Relaxed structures: SrSnP2O8

One point defect at a time was put into SrSnP2O8: O vacancy (2-fold site); Cu interstitial; H interstitial. The perfect cell has 36 atoms. Its lattice was held, and the atoms relaxed.

SrSnP2O8 (P-3), relaxed in r2SCAN (our DFT code):
{"group": "P-3", "cell": {"a": 4.871, "c": 7.463}, "sites": [["O", "2d", "1/3", "2/3", 0.0575], ["O", "6g", 0.0575, 0.3475, 0.3277], ["P", "2d", "1/3", "2/3", 0.2594], ["Sn", "1b", 0, 0, 0.5], ["Sr", "1a", 0, 0, 0]]}

SrSnP2O8 (P-3), relaxed in N12 (VASP):
{"group": "P-3", "cell": {"a": 4.908, "c": 7.429}, "sites": [["O", "2d", "1/3", "2/3", 0.9426], ["O", "6g", 0.0722, 0.3471, 0.6735], ["P", "2d", "1/3", "2/3", 0.7418], ["Sn", "1b", 0, 0, 0.5], ["Sr", "1a", 0, 0, 0]]}

SrSnP2O8 (P-3), relaxed in r2SCAN+D3(BJ)-ATM (our DFT code):
{"group": "P-3", "cell": {"a": 4.844, "c": 7.425}, "sites": [["O", "2d", "1/3", "2/3", 0.0554], ["O", "6g", 0.0537, 0.706, 0.3269], ["P", "2d", "1/3", "2/3", 0.2582], ["Sn", "1b", 0, 0, 0.5], ["Sr", "1a", 0, 0, 0]]}

A neutral O vacancy (2-fold site) in SrSnP2O8 (P-3), 36-atom cell, relaxed in r2SCAN (our DFT code):
35
Lattice="7.3068 4.2186 0 0 8.4371 0 -2.4356 -4.2186 7.4634" pbc="T T T"
Sr 2.559 4.249 0.005
O 4.857 2.82 0.356
O 2.457 7.086 0.416
O -0.119 2.193 0.792
P 4.928 2.865 1.862
P 2.444 7.065 1.931
P 0.045 2.491 2.253
O 6.372 3.239 2.26
O 3.975 3.954 2.41
O 1.893 5.696 2.395
O 3.899 7.227 2.448
O 1.602 8.249 2.426
O 4.529 9.901 2.388
O 1.528 2.928 2.494
O -0.826 3.711 2.655
Sn -0.014 0.28 3.625
Sn 2.427 4.24 3.728
Sn 4.873 8.431 3.761
O 0.489 -1.376 4.784
O 5.665 4.483 4.862
O 3.283 0.307 4.974
O 0.855 4.552 4.975
O -1.483 5.472 5.015
O 3.361 5.481 5.029
O 2.959 2.817 5.102
O 0.954 1.253 5.158
O 5.354 6.982 5.155
P -0.012 5.761 5.42
P 4.82 5.573 5.534
P 2.427 1.442 5.583
O 0.04 5.837 6.929
O 4.859 5.4 7.035
O 2.46 1.387 7.083
Sr -2.371 4.12 7.37
Sr 2.302 4.291 7.432

A neutral O vacancy (2-fold site) in SrSnP2O8 (P-3), 36-atom cell, relaxed in PBEsol (our DFT code):
35
Lattice="7.3019 4.2158 0 0 8.4315 0 -2.434 -4.2158 7.4477" pbc="T T T"
Sr 2.587 4.273 0.021
O 4.852 2.819 0.33
O 2.457 7.098 0.39
O -0.117 2.142 0.794
P 4.929 2.863 1.846
P 2.446 7.066 1.915
P 0.053 2.481 2.25
O 6.385 3.234 2.231
O 3.978 3.964 2.395
O 1.889 5.681 2.36
O 3.914 7.21 2.427
O 1.61 8.26 2.416
O 4.523 9.883 2.36
O 1.55 2.913 2.474
O -0.804 3.718 2.65
Sn -0.019 0.289 3.619
Sn 2.423 4.238 3.723
Sn 4.871 8.42 3.75
O 0.502 -1.382 4.74
O 5.645 4.452 4.856
O 3.277 0.294 4.972
O 0.848 4.536 4.988
O -1.501 5.472 5.025
O 3.34 5.488 5.037
O 2.955 2.824 5.121
O 0.936 1.248 5.182
O 5.364 6.974 5.15
P -0.017 5.768 5.409
P 4.815 5.561 5.534
P 2.424 1.438 5.592
O 0.049 -2.56 6.924
O 4.856 5.398 7.042
O 2.462 1.366 7.1
Sr -2.388 4.096 7.35
Sr 2.242 4.349 7.386

A neutral O vacancy (2-fold site) in SrSnP2O8 (P-3), 36-atom cell, relaxed in N12 (VASP):
35
Lattice="7.3624 4.2507 0 0 8.5014 0 -2.4541 -4.2507 7.4287" pbc="T T T"
Sr 2.647 4.317 0.04
O 4.875 2.828 0.371
O 2.515 7.162 0.397
O -0.084 2.116 0.843
P 4.981 2.886 1.863
P 2.484 7.129 1.899
O 6.385 3.369 2.21
P 0.073 2.476 2.271
O 2.021 5.729 2.344
O 3.975 3.891 2.428
O 3.912 7.36 2.42
O 1.578 8.245 2.386
O 4.705 9.971 2.379
O 1.52 2.982 2.494
O -0.838 3.631 2.693
Sn 0.001 0.298 3.606
Sn 2.439 4.271 3.719
Sn 4.928 8.483 3.743
O 0.4 -1.417 4.642
O 5.722 4.589 4.824
O 3.32 0.396 4.872
O 0.877 4.654 4.95
O -1.477 5.439 5.039
O 3.399 5.463 5.027
O 2.857 2.854 5.142
O 0.981 1.167 5.195
O 5.294 7.045 5.163
P -0.027 5.831 5.367
P 4.849 5.613 5.522
P 2.445 1.437 5.571
O 0.084 -2.512 6.852
O 2.537 1.302 7.05
O 4.891 5.436 7.006
Sr 2.216 4.473 7.34
Sr 4.906 8.389 7.341

A neutral O vacancy (2-fold site) in SrSnP2O8 (P-3), 36-atom cell, relaxed in r2SCAN+D3(BJ)-ATM (our DFT code):
35
Lattice="7.2659 4.195 0 0 8.39 0 -2.422 -4.195 7.4252" pbc="T T T"
Sr 2.52 4.213 0.004
O 4.836 2.804 0.337
O 2.438 7.039 0.402
O -0.126 2.218 0.757
P 4.899 2.848 1.842
P 2.428 7.023 1.916
P 0.04 2.488 2.225
O 6.347 3.197 2.249
O 3.962 3.952 2.387
O 1.857 5.666 2.386
O 3.884 7.167 2.432
O 1.604 8.22 2.409
O 4.474 9.847 2.371
O 1.528 2.903 2.471
O -0.816 3.718 2.629
Sn -0.016 0.278 3.603
Sn 2.416 4.216 3.71
Sn 4.841 8.387 3.742
O 0.504 -1.363 4.783
O 5.625 4.442 4.838
O 3.255 0.285 4.962
O 0.843 4.51 4.956
O -1.483 5.459 4.99
O 3.336 5.465 5.011
O 0.939 1.269 5.125
O 2.967 2.797 5.077
O 5.346 6.941 5.128
P -0.01 5.725 5.405
P 4.796 5.542 5.512
P 2.41 1.434 5.561
O 0.03 5.788 6.915
O 4.838 5.366 7.011
O 2.433 1.385 7.06
Sr -2.344 4.106 7.33
Sr 2.325 4.232 7.412

A neutral Cu interstitial in SrSnP2O8 (P-3), 36-atom cell, relaxed in r2SCAN (our DFT code):
{"group": "R3", "cell": {"a": 8.437, "c": 22.39}, "sites": [["Cu", "3a", 0, 0, 0.9274], ["O", "3a", 0, 0, 0.0142], ["O", "3a", 0, 0, 0.3472], ["O", "3a", 0, 0, 0.683], ["O", "9b", 0.0035, 0.3364, 0.3142], ["O", "9b", 0.0788, 0.5292, 0.5567], ["O", "9b", 0.0812, 0.5331, 0.8908], ["O", "9b", 0.0827, 0.5342, 0.2234], ["O", "9b", 0.1989, 0.1199, 0.1037], ["O", "9b", 0.199, 0.1184, 0.437], ["O", "9b", 0.1991, 0.1178, 0.773], ["P", "3a", 0, 0, 0.0818], ["P", "3a", 0, 0, 0.4147], ["P", "3a", 0, 0, 0.7506], ["P", "9b", 0.0051, 0.3371, 0.2469], ["Sn", "9b", 0.0045, 0.6707, 0.1635], ["Sr", "9b", 0.0193, 0.6834, 0.3335]]}

A neutral Cu interstitial in SrSnP2O8 (P-3), 36-atom cell, relaxed in PBEsol (our DFT code):
{"group": "R3", "cell": {"a": 8.432, "c": 22.343}, "sites": [["Cu", "3a", 0, 0, 0.7402], ["O", "3a", 0, 0, 0.3208], ["O", "3a", 0, 0, 0.6538], ["O", "3a", 0, 0, 0.9844], ["O", "9b", 0.0001, 0.3279, 0.0178], ["O", "9b", 0.0808, 0.8803, 0.5639], ["O", "9b", 0.0821, 0.8815, 0.2307], ["O", "9b", 0.0834, 0.8826, 0.894], ["O", "9b", 0.1975, 0.4134, 0.4422], ["O", "9b", 0.2009, 0.4165, 0.1084], ["O", "9b", 0.2028, 0.4181, 0.7763], ["P", "3a", 0, 0, 0.2529], ["P", "3a", 0, 0, 0.5857], ["P", "3a", 0, 0, 0.9162], ["P", "9b", 0.0007, 0.3287, 0.0856], ["Sn", "9b", 0.0001, 0.6617, 0.8365], ["Sr", "9b", 0.0042, 0.6497, 0.6665]]}

A neutral Cu interstitial in SrSnP2O8 (P-3), 36-atom cell, relaxed in N12 (VASP):
{"group": "R3", "cell": {"a": 8.501, "c": 22.286}, "sites": [["Cu", "3a", 0, 0, 0.4079], ["O", "3a", 0, 0, 0.3204], ["O", "3a", 0, 0, 0.6498], ["O", "3a", 0, 0, 0.986], ["O", "9b", 0.0017, 0.3266, 0.6857], ["O", "9b", 0.0686, 0.8746, 0.8967], ["O", "9b", 0.0689, 0.8746, 0.2311], ["O", "9b", 0.0727, 0.878, 0.5603], ["O", "9b", 0.1937, 0.407, 0.7762], ["O", "9b", 0.1939, 0.4078, 0.1081], ["O", "9b", 0.1973, 0.4073, 0.4432], ["P", "3a", 0, 0, 0.2531], ["P", "3a", 0, 0, 0.5825], ["P", "3a", 0, 0, 0.9188], ["P", "9b", 0.005, 0.3382, 0.4193], ["Sn", "9b", 0.0047, 0.6697, 0.8362], ["Sr", "9b", 0.0044, 0.6456, 0.3325]]}

A neutral Cu interstitial in SrSnP2O8 (P-3), 36-atom cell, relaxed in r2SCAN+D3(BJ)-ATM (our DFT code):
{"group": "R3", "cell": {"a": 8.39, "c": 22.276}, "sites": [["Cu", "3a", 0, 0, 0.5937], ["O", "3a", 0, 0, 0.0131], ["O", "3a", 0, 0, 0.3489], ["O", "3a", 0, 0, 0.6806], ["O", "9b", 0.0004, 0.3308, 0.3149], ["O", "9b", 0.0794, 0.5293, 0.2232], ["O", "9b", 0.0832, 0.535, 0.5581], ["O", "9b", 0.0852, 0.535, 0.8902], ["O", "9b", 0.2001, 0.1183, 0.7705], ["O", "9b", 0.2002, 0.1164, 0.1034], ["O", "9b", 0.2003, 0.1166, 0.4393], ["P", "3a", 0, 0, 0.0809], ["P", "3a", 0, 0, 0.4168], ["P", "3a", 0, 0, 0.7486], ["P", "9b", 0.0054, 0.3369, 0.914], ["Sn", "9b", 0.005, 0.6706, 0.8301], ["Sr", "9b", 0.0176, 0.6818, 0]]}

A neutral H interstitial in SrSnP2O8 (P-3), 36-atom cell, spin-polarized, relaxed in r2SCAN (our DFT code):
37
Lattice="7.3068 4.2186 0 0 8.4371 0 -2.4356 -4.2186 7.4634" pbc="T T T"
Sr 0.029 0.123 0.027
H 3.875 10.6 0.021
Sr 2.25 4.53 0.089
O 2.468 7.417 0.36
O -0.116 2.857 0.467
O 4.818 10.63 0.482
P 4.804 2.812 1.927
O 3.891 4.01 1.944
P 2.397 7.264 1.871
P -0.079 2.915 1.984
O 6.269 3.186 2.174
O 1.87 5.878 2.242
O 1.475 -0.04 2.397
O 3.84 7.447 2.403
O -0.712 1.608 2.515
O 1.36 3.062 2.458
O 6.375 8.345 2.457
O 4.294 1.776 2.917
Sn -0.117 0.08 3.675
Sn 2.446 4.328 3.757
Sn 4.858 8.506 3.798
O 0.458 6.793 4.483
O 5.45 6.933 4.874
O 3.264 0.148 5.043
O 5.636 4.445 4.997
O 0.896 1.06 5.132
O 2.858 2.659 5.177
O 0.866 4.483 5.224
O -1.487 5.369 5.278
O 3.372 5.507 5.353
P 0.01 5.726 5.477
P 2.362 1.277 5.59
P 4.875 5.688 5.573
O 0.15 -2.206 6.914
O 2.372 1.175 7.108
O -2.194 1.607 7.058
Sr 2.497 3.868 7.362

A neutral H interstitial in SrSnP2O8 (P-3), 36-atom cell, spin-polarized, relaxed in N12 (VASP) (doubtful):
37
Lattice="7.3624 4.2507 0 0 8.5014 0 -2.4541 -4.2507 7.4287" pbc="T T T"
Sr 7.353 4.348 0.016
H 3.796 2.197 0.077
Sr 2.305 4.656 0.123
O 2.481 7.503 0.338
O 7.081 7.047 0.451
O 4.701 10.62 0.609
P 2.457 7.39 1.841
P -0.1 2.933 1.934
P 4.831 2.842 1.977
O 3.879 3.997 2.039
O 6.274 3.323 2.052
O 1.364 3.191 2.225
O 2.073 5.99 2.257
O 3.874 7.735 2.32
O 1.461 8.441 2.355
O 6.441 8.377 2.466
O -0.604 1.656 2.595
O 4.529 1.89 3.098
Sn -0.11 0.032 3.632
Sn 2.404 4.328 3.727
Sn 4.945 8.582 3.807
O 0.293 6.713 4.3
O 5.427 6.926 4.779
O -1.618 0.228 4.968
O 3.367 0.171 5.075
O 0.954 0.877 5.118
O 2.754 2.622 5.14
O 0.939 4.61 5.344
O 3.463 5.409 5.27
O -1.442 5.286 5.367
P 4.936 5.684 5.505
P 0.006 5.796 5.467
P 2.375 1.227 5.581
O 0.171 -2.004 6.799
O -2.205 1.613 6.977
O 2.36 1.145 7.086
Sr 2.5 3.896 7.288

A neutral H interstitial in SrSnP2O8 (P-3), 36-atom cell, spin-polarized, relaxed in r2SCAN+D3(BJ)-ATM (our DFT code):
37
Lattice="7.2659 4.195 0 0 8.39 0 -2.422 -4.195 7.4252" pbc="T T T"
Sr 0.027 0.118 0.02
H 3.846 10.55 0.006
Sr 2.245 4.492 0.081
O 2.46 7.358 0.349
O -0.108 2.834 0.444
O 4.805 10.634 0.441
P 4.777 2.799 1.91
P 2.378 7.206 1.858
P -0.075 2.89 1.959
O 3.89 4.017 1.958
O 6.245 3.127 2.199
O 1.817 5.831 2.224
O 1.475 -0.036 2.38
O 1.362 3.021 2.439
O 3.819 7.35 2.405
O 6.342 8.301 2.428
O -0.725 1.589 2.488
O 4.22 1.728 2.835
Sn -0.109 0.083 3.664
Sn 2.434 4.307 3.733
Sn 4.826 8.452 3.77
O 0.51 6.789 4.527
O 5.437 6.912 4.885
O 3.235 0.144 5.017
O 5.6 4.418 4.98
O 0.888 1.107 5.097
O 2.884 2.659 5.157
O 0.84 4.435 5.185
O -1.49 5.384 5.219
O 3.343 5.501 5.324
P 0.01 5.689 5.458
P 2.355 1.288 5.564
P 4.844 5.661 5.56
O 0.135 -2.249 6.916
O -2.196 1.583 7.047
O 2.357 1.18 7.08
Sr 2.485 3.87 7.333
